Relaxed structures: Cd2SSe

In Cd2SSe, every Cd atom was replaced by Zn or Hg. Each began in the structure of Cd2SSe, and the atoms and the lattice relaxed within its symmetry.

Cd2SSe (P3m1), relaxed in LDA (Quantum ESPRESSO):
{"group": "P3m1", "cell": {"a": 4.163, "c": 6.808}, "sites": [["Cd", "1a", 0, 0, 0.0119], ["Cd", "1b", "1/3", "2/3", 0.49], ["S", "1a", 0, 0, 0.3788], ["Se", "1b", "1/3", "2/3", 0.8733]]}

Zn2SSe (P3m1), relaxed in PBEsol (VASP):
{"group": "P3m1", "cell": {"a": 3.881, "c": 6.38}, "sites": [["S", "1a", 0, 0, 0.3771], ["Se", "1b", "1/3", "2/3", 0.8734], ["Zn", "1a", 0, 0, 0.0134], ["Zn", "1b", "1/3", "2/3", 0.49]]}

Zn2SSe (P3m1), relaxed in LDA (Quantum ESPRESSO):
{"group": "P3m1", "cell": {"a": 3.83, "c": 6.304}, "sites": [["S", "1a", 0, 0, 0.3772], ["Se", "1b", "1/3", "2/3", 0.8732], ["Zn", "1a", 0, 0, 0.0136], ["Zn", "1b", "1/3", "2/3", 0.4901]]}

Hg2SSe (P3m1), relaxed in LDA (Quantum ESPRESSO):
{"group": "P3m1", "cell": {"a": 4.2, "c": 6.881}, "sites": [["Hg", "1a", 0, 0, 0.0125], ["Hg", "1b", "1/3", "2/3", 0.4896], ["S", "1a", 0, 0, 0.3788], ["Se", "1b", "1/3", "2/3", 0.873]]}

Hg2SSe (P3m1), held on the lattice of Cd2SSe, relaxed in PBEsol (VASP):
{"group": "P3m1", "cell": {"a": 4.215, "c": 6.884}, "sites": [["Hg", "1a", 0, 0, 0.0124], ["Hg", "1b", "1/3", "2/3", 0.4891], ["S", "1a", 0, 0, 0.3794], ["Se", "1b", "1/3", "2/3", 0.8731]]}

Hg2SSe (P3m1), held on the lattice of Cd2SSe, relaxed in LDA (Quantum ESPRESSO):
{"group": "P3m1", "cell": {"a": 4.164, "c": 6.809}, "sites": [["Hg", "1a", 0, 0, 0.0128], ["Hg", "1b", "1/3", "2/3", 0.4889], ["S", "1a", 0, 0, 0.3796], ["Se", "1b", "1/3", "2/3", 0.8727]]}
